Orthorhombic IrRu3O8 from first principles

This crystal was modelled from NbRu3O8 (Cmmm; itself made from RuO2 by substitution) by replacing Nb by Ir.

We optimised the atoms and lattice with plane-wave PBE in VASP, keeping the symmetry. We then ran SCAN (VASP) on the result. For comparison we relaxed it with the machine-learned potential MACE-MPA-0.

Computing times, on virtual CPUs of a shared server
Method | k-points | One run
PBE (VASP) | 7×7×6 | 3.5 min on 2 CPUs
SCAN (VASP) | 7×7×6 | 5.2 min on 4 CPUs
MACE-MPA-0 | n/a | under 1 s on 1 CPU
One run is the wall time to compute the 12-atom cell from scratch, at fixed geometry with those k-points, plus any analysis of its bands, orbitals and charges, which differs between methods.

The density of states is a broadened average over interpolated bands, and can be 20% or more from the value at the Fermi level itself.

Property | Method and value
Formation energy (eV/atom) | PBE gives −1.003
Volume per atom (Å³) | PBE gives 10.72, MACE-MPA-0 gives 10.99
Bulk modulus (GPa) | MACE-MPA-0 gives 241
Density of states within 0.4 eV of E_F (states/eV per atom) | PBE gives 0.58, SCAN gives 0.50

It has no band gap in PBE, and the states at the Fermi level are mainly Ru d and O p. The tight-binding model GFN1-xTB disagrees on the bulk modulus, giving 172 GPa.

At 0 K, MACE-MPA-0 finds no imaginary vibration in a supercell of 48 atoms.

The crystal is orthorhombic (Cmmm). Its primitive cell in extended XYZ format, in Å:
12
Lattice="0 -3.1987 3.1994 0 3.1987 3.1994 -6.2864 0 0" pbc="T T T"
O -1.584 1.957 3.199
O -1.584 -1.957 3.199
O 0 0 1.975
O 0 0 4.424
O -4.703 1.957 3.199
O -4.703 -1.957 3.199
O -3.143 0 1.957
O -3.143 0 4.442
Ir 0 0 0
Ru -1.577 0 3.199
Ru -4.709 0 3.199
Ru -3.143 0 0